Relaxed structures: GeSi2N4

A uniaxial stress strained GeSi2N4 along [010]. Positive strain is tensile. Indices refer to the conventional cell of the ordered crystal (P21/m). On the hexagonal axes of the simpler crystal in which Si and Ge aren't told apart, [010] is of the type <0001>. The atoms and the rest of the lattice relaxed, so that the only stress is the imposed one.

GeSi2N4 (P21/m), -1.6% uniaxial strain along [010], relaxed in PBEsol (VASP):
{"group": "P2_1/m", "cell": {"a": 7.768, "b": 2.917, "c": 7.799, "beta": 119.69}, "sites": [["Ge", "2e", 0.2333, 0.75, 0.8277], ["N", "2e", 0.0385, 0.25, 0.3368], ["N", "2e", 0.3063, 0.25, 0.985], ["N", "2e", 0.3322, 0.75, 0.3046], ["N", "2e", 0.337, 0.75, 0.6613], ["Si", "2e", 0.1784, 0.75, 0.4083], ["Si", "2e", 0.4081, 0.25, 0.2393]]}

GeSi2N4 (P21/m), -0.8% uniaxial strain along [010], relaxed in PBEsol (VASP):
{"group": "P2_1/m", "cell": {"a": 7.755, "b": 2.941, "c": 7.786, "beta": 119.67}, "sites": [["Ge", "2e", 0.2329, 0.75, 0.828], ["N", "2e", 0.0394, 0.25, 0.337], ["N", "2e", 0.3054, 0.25, 0.9843], ["N", "2e", 0.3324, 0.75, 0.3039], ["N", "2e", 0.337, 0.75, 0.6614], ["Si", "2e", 0.1784, 0.75, 0.408], ["Si", "2e", 0.4078, 0.25, 0.2391]]}

GeSi2N4 (P21/m), +0.8% uniaxial strain along [010], relaxed in PBEsol (VASP):
{"group": "P2_1/m", "cell": {"a": 7.729, "b": 2.989, "c": 7.759, "beta": 119.62}, "sites": [["Ge", "2e", 0.232, 0.75, 0.8285], ["N", "2e", 0.0412, 0.25, 0.3372], ["N", "2e", 0.3034, 0.25, 0.9828], ["N", "2e", 0.3326, 0.75, 0.3026], ["N", "2e", 0.3369, 0.75, 0.6616], ["Si", "2e", 0.1784, 0.75, 0.4075], ["Si", "2e", 0.4072, 0.25, 0.2386]]}

GeSi2N4 (P21/m), +1.6% uniaxial strain along [010], relaxed in PBEsol (VASP):
{"group": "P2_1/m", "cell": {"a": 7.715, "b": 3.012, "c": 7.746, "beta": 119.59}, "sites": [["Ge", "2e", 0.2315, 0.75, 0.8287], ["N", "2e", 0.0421, 0.25, 0.3374], ["N", "2e", 0.3023, 0.25, 0.982], ["N", "2e", 0.3327, 0.75, 0.3019], ["N", "2e", 0.3369, 0.75, 0.6618], ["Si", "2e", 0.1784, 0.75, 0.4073], ["Si", "2e", 0.4068, 0.25, 0.2383]]}

GeSi2N4 (P21/m), +1.6% uniaxial strain along [010], other dimensions held, relaxed in PBEsol (VASP):
{"group": "P2_1/m", "cell": {"a": 7.742, "b": 3.012, "c": 7.772, "beta": 119.64}, "sites": [["Ge", "2e", 0.2313, 0.75, 0.8281], ["N", "2e", 0.0423, 0.25, 0.3374], ["N", "2e", 0.3025, 0.25, 0.9817], ["N", "2e", 0.3326, 0.75, 0.3016], ["N", "2e", 0.337, 0.75, 0.6617], ["Si", "2e", 0.1789, 0.75, 0.4073], ["Si", "2e", 0.4068, 0.25, 0.2378]]}
